Relaxed structures: KMnF3

In KMnF3, every K atom was replaced by Li, Na, Rb or Cs. Each began in the structure of KMnF3, and the atoms and the lattice relaxed within its symmetry.

LiMnF3 (Pm-3m), spin-polarized, unstable to distortion according to a learned potential, relaxed in PBEsol (Quantum ESPRESSO):
{"group": "Pm-3m", "cell": {"a": 4.089}, "sites": [["F", "3c", 0, 0.5, 0.5], ["Li", "1a", 0, 0, 0], ["Mn", "1b", 0.5, 0.5, 0.5]]}

RbMnF3 (Pm-3m), held on the lattice of KMnF3, spin-polarized, relaxed in PBEsol (Quantum ESPRESSO):
{"group": "Pm-3m", "cell": {"a": 4.16}, "sites": [["F", "3c", 0, 0.5, 0.5], ["Mn", "1b", 0.5, 0.5, 0.5], ["Rb", "1a", 0, 0, 0]]}
